Relaxed structures: BaW2O6

In BaW2O6, one Ba atom in 4 was replaced by K or Cs. All runs used one cell of 36 atoms, in which the atoms and the lattice relaxed.

K substituting for Ba in BaW2O6 (C2/m), 1 in 4, relaxed in r2SCAN:
{"group": "C2/m", "cell": {"a": 13.38, "b": 8.928, "c": 10.195, "beta": 116.86}, "sites": [["Ba", "2c", 0, 0, 0.5], ["Ba", "4i", 0.0009, 0.5, 0.2711], ["K", "2a", 0, 0, 0], ["O", "4i", 0.1385, 0.5, 0.5989], ["O", "4i", 0.1389, 0, 0.8731], ["O", "4i", 0.1468, 0.5, 0.1486], ["O", "4i", 0.154, 0, 0.4052], ["O", "8j", 0.1578, 0.2985, 0.422], ["O", "8j", 0.1602, 0.1929, 0.6757], ["O", "8j", 0.1618, 0.1854, 0.1724], ["O", "8j", 0.1628, 0.3173, 0.925], ["W", "8j", 0.244, 0.1511, 0.3688], ["W", "8j", 0.2485, 0.3574, 0.1229]]}

K substituting for Ba in BaW2O6 (C2/m), 1 in 4, relaxed in PBEsol:
{"group": "C2/m", "cell": {"a": 13.281, "b": 8.914, "c": 10.161, "beta": 117.08}, "sites": [["Ba", "2c", 0, 0, 0.5], ["Ba", "4i", 0.0013, 0.5, 0.272], ["K", "2a", 0, 0, 0], ["O", "4i", 0.1362, 0.5, 0.597], ["O", "4i", 0.1382, 0, 0.8721], ["O", "4i", 0.1461, 0.5, 0.1487], ["O", "4i", 0.1526, 0, 0.4031], ["O", "8j", 0.1574, 0.2993, 0.4207], ["O", "8j", 0.1588, 0.1928, 0.6739], ["O", "8j", 0.1618, 0.1854, 0.171], ["O", "8j", 0.1624, 0.3177, 0.9233], ["W", "8j", 0.2449, 0.1509, 0.3693], ["W", "8j", 0.2484, 0.3568, 0.1231]]}

Cs substituting for Ba in BaW2O6 (C2/m), 1 in 4, relaxed in r2SCAN:
{"group": "C2/m", "cell": {"a": 13.039, "b": 8.958, "c": 10.63, "beta": 115.3}, "sites": [["Ba", "2c", 0, 0, 0.5], ["Ba", "4i", 0.0077, 0.5, 0.7304], ["Cs", "2a", 0, 0, 0], ["O", "4i", 0.1332, 0, 0.8468], ["O", "4i", 0.1428, 0.5, 0.1493], ["O", "4i", 0.1573, 0, 0.3798], ["O", "4i", 0.1597, 0.5, 0.6229], ["O", "8j", 0.1553, 0.2078, 0.1742], ["O", "8j", 0.1557, 0.2021, 0.679], ["O", "8j", 0.1596, 0.3069, 0.4218], ["O", "8j", 0.1665, 0.3214, 0.9284], ["W", "8j", 0.2403, 0.1743, 0.3628], ["W", "8j", 0.2429, 0.3584, 0.1166]]}

Cs substituting for Ba in BaW2O6 (C2/m), 1 in 4, relaxed in PBEsol:
{"group": "C2/m", "cell": {"a": 12.941, "b": 8.942, "c": 10.591, "beta": 115.59}, "sites": [["Ba", "2c", 0, 0, 0.5], ["Ba", "4i", 0.0078, 0.5, 0.7326], ["Cs", "2a", 0, 0, 0], ["O", "4i", 0.1318, 0, 0.8478], ["O", "4i", 0.1404, 0.5, 0.1462], ["O", "4i", 0.1575, 0, 0.3812], ["O", "4i", 0.1577, 0.5, 0.6222], ["O", "8j", 0.1544, 0.2007, 0.6779], ["O", "8j", 0.1553, 0.2068, 0.1736], ["O", "8j", 0.1591, 0.3081, 0.4212], ["O", "8j", 0.1662, 0.3212, 0.9268], ["W", "8j", 0.2413, 0.1739, 0.3635], ["W", "8j", 0.2434, 0.3582, 0.117]]}
